CaNiCl4 (I4/mcm)

This crystal was modelled from SrCuF4 (I4/mcm) by replacing F by Cl, then replacing Sr by Ca, then replacing Cu by Ni.

How was it computed?
The geometry is from HSE06 (VASP, 500 eV cutoff) under symmetry constraints. Values from r2SCAN (VASP), the machine-learned potential MACE-MPA-0 and PBEsol (VASP) follow a separate relaxation.

Computing times, on virtual CPUs of a shared Intel Xeon server
Method | k-points | One run
HSE06 (VASP) | 2×2×2 | not given
PBEsol (VASP) | 6×6×6 | not given
r2SCAN (VASP) | 6×6×6 | not given
MACE-MPA-0 | n/a | under 1 s on 1 CPU
PBEsol+DMFT (w2dynamics) | 6×6×6 | 19 min on 8 CPUs
One run is the wall time to compute the 12-atom cell from scratch, at fixed geometry with those k-points, plus any analysis of its bands, orbitals and charges, which differs between methods. Semilocal runs correct the energies, forces and stresses of HSE06 (VASP) for a coarse k-mesh, and a single run's time leaves them out. DMFT's k-points and times are for primitive cells, which can have fewer atoms, and one run covers its bands and all the iterations of its loop.

The properties listed below are for a state with no moment on Ni. The HSE06 k-mesh is coarse, which can put its gap about 0.1 eV off.

Where are the atoms?
{"space_group": "I4/mcm (No. 140)", "abc_angstrom": [6.689, 6.689, 12.087], "angles": [90, 90, 90], "sites": [["Cl", "16l", 0.3334, 0.1666, 0.1276], ["Ni", "4d", 0, 0.5, 0], ["Ca", "4a", 0, 0, 0.25]]}

What does the calculation predict?
Property | Method and value
Band gap (eV) | HSE06 gives 3.00, r2SCAN gives 0.45, PBEsol gives 0.08
Formation energy (eV/atom) | HSE06 gives −1.639, r2SCAN gives −1.655, MACE-MPA-0 gives −1.485, PBEsol gives −1.430
Volume per atom (Å³) | HSE06 gives 22.53, r2SCAN gives 22.16, MACE-MPA-0 gives 23.43, PBEsol gives 21.34
Bulk modulus (GPa) | MACE-MPA-0 gives 35

In HSE06 the gap is indirect; the valence edge is mainly Ni d; the conduction edge is mainly Ni d. In Quantum ESPRESSO, PBEsol gives a band gap of 0.18 eV (while in VASP it gives 0.08 eV). Dynamical mean-field theory (PBEsol+DMFT in w2dynamics; U = 8.9 eV and J = 0.93 eV on Ni d; a static U of 4 eV on Cl p) describes the paramagnet at 600 K. Such results depend on U and J, and a gap is typically 0.6 eV off. The paramagnet is an insulator, whose states are 35% Ni d just below the gap and 83% just above. It has a gap of about 4.1 eV and unscreened d moments of up to 1.9 μB.

What is known of its stability?
At 0 K, MACE-MPA-0 finds no imaginary vibration at the zone centre.